Orthorhombic GdNiZn2Al2 from first principles

The starting structure is that of SmNiAl4 (Cmcm), with Sm replaced by Gd, and the Al on one of its sites replaced by Zn.

VASP relaxed the atoms and the lattice in PBE+U, with PBE PAW potentials (Al, Ni_pv, Zn, Gd), a 520 eV cutoff, Gaussian smearing of 0.1 eV, U = 6 eV on Gd f and 7×4×7 k-points along the computed cell's own vectors. The spins are collinear and spin–orbit coupling is left out, so no moment has an orbital part. An atom's moment is the part within a sphere round it, so the atoms' moments needn't add up to the cell's. In a test, a search of spin orders like the one below ended with antiparallel spins for three in four known antiferromagnets, and with parallel ones for seven in eight ferromagnets.

Computing times, on virtual CPUs of a shared server
Method | k-points | Work | Runs | Total CPU time
PBE+U (VASP) | 7×4×7 | 1 cell of 12 atoms, relaxed | 6 | 19 h
A total includes any relaxation, mostly from another method's geometry, and further runs for band edges, spin states, other properties or references, whose cells and meshes can differ.

The PBE+U formation energy is against the pure elements, each relaxed by the same method, and has no fitted corrections. In a test on known compounds, such values lay typically 0.05 eV per atom from measured enthalpies, and over 0.18 in one case of ten. It doesn't show whether the crystal is stable against other compounds.

Property | Method and value
Net spin moment of the 12-atom cell | PBE+U gives 14.40 μB
Formation energy | PBE+U gives −0.362 eV/atom
Volume | PBE+U gives 17.22 Å³ per atom

In PBE+U the state given has parallel spins, and no gap or one of under 0.1 eV. Its spins started with sizes of 1.5 μB on Ni and 7 μB on Gd. The crystal was first relaxed from a start with the spin of Gd opposed to those of the 3d metals, and two other patterns of signs were then tried at that geometry. The first state is the one given. The nearest other had antiparallel spins that cancel, and lay within 1 meV per atom of Gd of it, above or below. So small a difference leaves the true order open. The relaxation kept the symmetry of the atoms and their starting spins. Any distortions of under 0.02 Å were then averaged out.

The crystal is orthorhombic, Cmcm (No. 63), with a = 4.106 Å, b = 15.464 Å, c = 6.510 Å. These and the sites are of the conventional cell, and the computed one has 12 atoms.

Element | Site | Position | Spin moment in PBE+U (μB)
Al | 4a | 0, 0, 0 | −0.01
Al | 4c | 0, 0.5784, 1/4 | 0.00
Ni | 4c | 0, 0.7301, 1/4 | −0.02
Zn | 8f | 0, 0.1819, 0.0566 | 0.00
Gd | 4c | 0, 0.3775, 1/4 | 6.92